Relaxed structures: LaCl3

Biaxial strain was applied to LaCl3 in the (0001) plane. Positive strain is tensile. The atoms and the rest of the lattice relaxed, so that the only stress is the imposed one.

LaCl3 (P63/m), relaxed in revPBE+D3(BJ) (CP2K):
{"group": "P6_3/m", "cell": {"a": 7.393, "c": 4.394}, "sites": [["Cl", "6h", 0.0862, 0.3819, 0.75], ["La", "2c", "1/3", "2/3", 0.25]]}

LaCl3 (P63/m), +1.2% biaxial strain in the (0001) plane, relaxed in PBE (VASP):
{"group": "P6_3/m", "cell": {"a": 7.684, "c": 4.328}, "sites": [["Cl", "6h", 0.0877, 0.3936, 0.75], ["La", "2c", "1/3", "2/3", 0.25]]}

LaCl3 (P63/m), +1.2% biaxial strain in the (0001) plane, relaxed in revPBE+D3(BJ) (CP2K):
{"group": "P6_3/m", "cell": {"a": 7.48, "c": 4.349}, "sites": [["Cl", "6h", 0.0865, 0.3839, 0.75], ["La", "2c", "1/3", "2/3", 0.25]]}

LaCl3 (P63/m), +2.4% biaxial strain in the (0001) plane, relaxed in PBE (VASP):
{"group": "P6_3/m", "cell": {"a": 7.775, "c": 4.285}, "sites": [["Cl", "6h", 0.0893, 0.3959, 0.75], ["La", "2c", "1/3", "2/3", 0.25]]}

LaCl3 (P63/m), +2.4% biaxial strain in the (0001) plane, relaxed in revPBE+D3(BJ) (CP2K):
{"group": "P6_3/m", "cell": {"a": 7.568, "c": 4.305}, "sites": [["Cl", "6h", 0.0872, 0.386, 0.75], ["La", "2c", "1/3", "2/3", 0.25]]}

LaCl3 (P63/m), +3.6% biaxial strain in the (0001) plane, relaxed in PBE (VASP):
{"group": "P6_3/m", "cell": {"a": 7.866, "c": 4.245}, "sites": [["Cl", "6h", 0.0913, 0.3982, 0.75], ["La", "2c", "1/3", "2/3", 0.25]]}

LaCl3 (P63/m), +3.6% biaxial strain in the (0001) plane, relaxed in revPBE+D3(BJ) (CP2K):
{"group": "P6_3/m", "cell": {"a": 7.657, "c": 4.263}, "sites": [["Cl", "6h", 0.0881, 0.3881, 0.75], ["La", "2c", "1/3", "2/3", 0.25]]}

LaCl3 (P63/m), +3.6% biaxial strain in the (0001) plane, other dimensions held, relaxed in PBE (VASP):
{"group": "P6_3/m", "cell": {"a": 7.866, "c": 4.372}, "sites": [["Cl", "6h", 0.0905, 0.4019, 0.75], ["La", "2c", "1/3", "2/3", 0.25]]}

LaCl3 (P63/m), +3.6% biaxial strain in the (0001) plane, other dimensions held, relaxed in revPBE+D3(BJ) (CP2K):
{"group": "P6_3/m", "cell": {"a": 7.657, "c": 4.396}, "sites": [["Cl", "6h", 0.0878, 0.3915, 0.75], ["La", "2c", "1/3", "2/3", 0.25]]}
